BaMgGe (Pnma)

BaMgGe was derived from BaCaGe (Pnma) by replacing Ca by Mg.

Method
VASP relaxed the cell in HSE06, with PBE PAW potentials (Mg, Ge_d, Ba_sv_GW), a 520 eV cutoff, Gaussian smearing of 0.02 eV, 25% exact exchange screened at 0.2 1/Å, and energies, forces and stresses corrected to twice the k-points along each axis by r2SCAN's change. That geometry also served for mTASK (VASP). A copy was also relaxed with r2SCAN (VASP) and the machine-learned potential PET-OMAD-S.

Computing times, on virtual CPUs of a shared Intel Xeon server
Method | k-points | One run
HSE06 (VASP) | 2×3×2 | not given
r2SCAN (VASP) | 3×5×3 | not given
GLLB-SC (GPAW) | 3×5×3 | 4.3 min on 2 CPUs
mTASK (VASP) | 3×5×3 | not given
PET-OMAD-S | n/a | under 1 s on 1 CPU
One run is the wall time to compute the 12-atom cell from scratch, at fixed geometry with those k-points, plus any analysis of its bands, orbitals and charges, which differs between methods. Semilocal runs correct the energies, forces and stresses of HSE06 (VASP) for a coarse k-mesh, and a single run's time leaves them out.

mTASK is a more strongly nonlocal form of the meta-GGA TASK, made for the gaps of low-dimensional materials. The HSE06 k-mesh is coarse, which can put its gap about 0.1 eV off.

Properties
Property | Method and value
Band gap (eV) | HSE06 gives 0.43, r2SCAN gives 0.28, mTASK gives 0.85
Formation energy (eV/atom) | HSE06 gives −0.562, r2SCAN gives −0.591, PET-OMAD-S gives −0.521
Volume per atom (Å³) | HSE06 gives 28.33, r2SCAN gives 28.38, PET-OMAD-S gives 27.40
Bulk modulus (GPa) | PET-OMAD-S gives 35

In HSE06 the gap is nearly direct; the valence edge is mainly Ge p. Local-orbital LDA in the program SIESTA disagrees on the band gap, giving 0.00 eV.

Stability
At 0 K, PET-OMAD-S finds no imaginary vibration in a supercell of 24 atoms.

Structure
Orthorhombic, Pnma (No. 62), with a = 8.222 Å, b = 4.806 Å, c = 8.605 Å
Mg 4c (0.142, 1/4, 0.433)
Ge 4c (0.296, 1/4, 0.107)
Ba 4c (0.013, 1/4, 0.817)